Mg2Zr6Co3Ru5 (Pm)

This crystal was modelled from MgZr3Ru4 (R-3m) by replacing 37.5% of the Ru by Co in an ordered pattern.

We optimised the atoms and lattice with plane-wave r2SCAN in VASP, keeping the symmetry. We then ran SOGGA (VASP) on the result. For comparison we relaxed it with PBEsol (VASP) and the machine-learned potential MACE-MPA-0.

Computing times, on virtual CPUs of a shared Intel Xeon server
Method | k-points | One run
r2SCAN (VASP) | 7×4×4 | 4.9 min on 16 CPUs
PBEsol (VASP) | 7×4×4 | 2.3 min on 12 CPUs
SOGGA (VASP) | 7×4×4 | 4.2 min on 6 CPUs
MACE-MPA-0 | n/a | under 1 s on 1 CPU
One run is the wall time to compute the 16-atom cell from scratch, at fixed geometry with those k-points, plus any analysis of its bands, orbitals and charges, which differs between methods.

The properties listed below are for a state with no moment on Co. SOGGA is a GGA for solids, which keeps the gradient expansion to second order. The density of states is a broadened average over interpolated bands, and can be 20% or more from the value at the Fermi level itself.

The crystal is monoclinic (Pm). Its primitive cell in fractional coordinates:
a, b, c = 4.508, 7.805, 7.805 Å; α, β, γ = 109.44°, 90°, 90°
Mg 0 0.002 0.001
Mg 0.5 0.9998 0.4997
Zr 0.5 0.4995 0.0014
Zr 0 0.5006 0.4985
Zr 0 0.7667 0.2558
Zr 0.5 0.7663 0.7553
Zr 0 0.2341 0.7437
Zr 0.5 0.2337 0.2456
Ru 0 0.3786 0.1282
Ru 0.5 0.3779 0.6238
Ru 0 0.6207 0.8738
Ru 0.5 0.8682 0.1241
Ru 0 0.8672 0.6213
Co 0.5 0.6188 0.3728
Co 0.5 0.1333 0.8773
Co 0 0.1324 0.3779

Formation energy (eV/atom): r2SCAN gives −0.456, PBEsol gives −0.427, MACE-MPA-0 gives −0.433
Volume per atom (Å³): r2SCAN gives 16.18, PBEsol gives 15.83, MACE-MPA-0 gives 16.44
Density of states within 0.4 eV of E_F (states/eV per atom): r2SCAN gives 0.33, PBEsol gives 0.41, SOGGA gives 0.42

It has no band gap in r2SCAN, and the states at the Fermi level are mainly Co d and Ru d.

Its r2SCAN energy of mixing from MgZr3Ru4 and MgZr3Co4 in the R-3m structure is +21 meV/atom.